Pb4ZnTeSe4 (I4/m)

Pb4ZnTeSe4 was derived from Pb4CdTe5 (I4/m; itself made from PbTe by substitution) by replacing 80% of the Te by Se in an ordered pattern, then replacing Cd by Zn.

We optimised the atoms and lattice with plane-wave r2SCAN in our DFT code, keeping the symmetry. We then ran the hybrid HSE06 (VASP) on the result. For comparison we relaxed it with PBEsol (our DFT code).

Computing times, on virtual CPUs of a shared AMD EPYC server
Method | k-points | One run
r2SCAN (our DFT code) | 6×6×6 | 1.8 min on 1 CPU
PBEsol (our DFT code) | 6×6×6 | 60 s on 1 CPU
TM (VASP) | 6×6×6 | not given
M05 (VASP) | 4×4×4 | not given
HSE06 (VASP) | 6×6×6 | not given
One run is the wall time to compute the 10-atom cell from scratch, at fixed geometry with those k-points, plus any analysis of its bands, orbitals and charges, which differs between methods. HSE06 (VASP) takes its exact exchange from every second k-point along each axis.

A machine-learned potential finds that this structure, once disturbed, distorts and gains at least 30 meV per atom. Spin-orbit coupling is left out of the properties listed below, though the crystal holds Pb and Te.

Method | Band gap (eV) | Formation energy (eV/atom) | Volume per atom (Å³) | Harmonic-mean electron mass (m_e)
r2SCAN | 0.47 | −0.562 | 28.56 | 0.222
HSE06 | 0.72 | n/a | n/a | n/a
PBEsol | 0.04 | −0.427 | 27.37 | n/a

In r2SCAN the gap is indirect; the valence edge is mainly Se p and Te p; the conduction edge is mainly Pb p and Zn s. M05 typically makes a semiconductor's gap 0.8 eV too wide. The hybrid M05 in the program VASP disagrees on the band gap, giving 1.31 eV. r2SCAN+SOC in our DFT code has no result, as its electronic state failed the program's own checks.

At 0 K, r2SCAN finds it unstable, with imaginary vibration at the zone centre (down to 83i cm⁻¹).

data_Pb4ZnTeSe4
_symmetry_space_group_name_H-M 'I4/m'
_symmetry_Int_Tables_number 87
_cell_length_a 9.654
_cell_length_b 9.654
_cell_length_c 6.13
_cell_angle_alpha 90
_cell_angle_beta 90
_cell_angle_gamma 90
loop_
_atom_site_label
_atom_site_fract_x
_atom_site_fract_y
_atom_site_fract_z
Zn1 0 0 0.5
Se1 0.401 0.2372 0
Te1 0 0 0
Pb1 0.1074 0.3066 0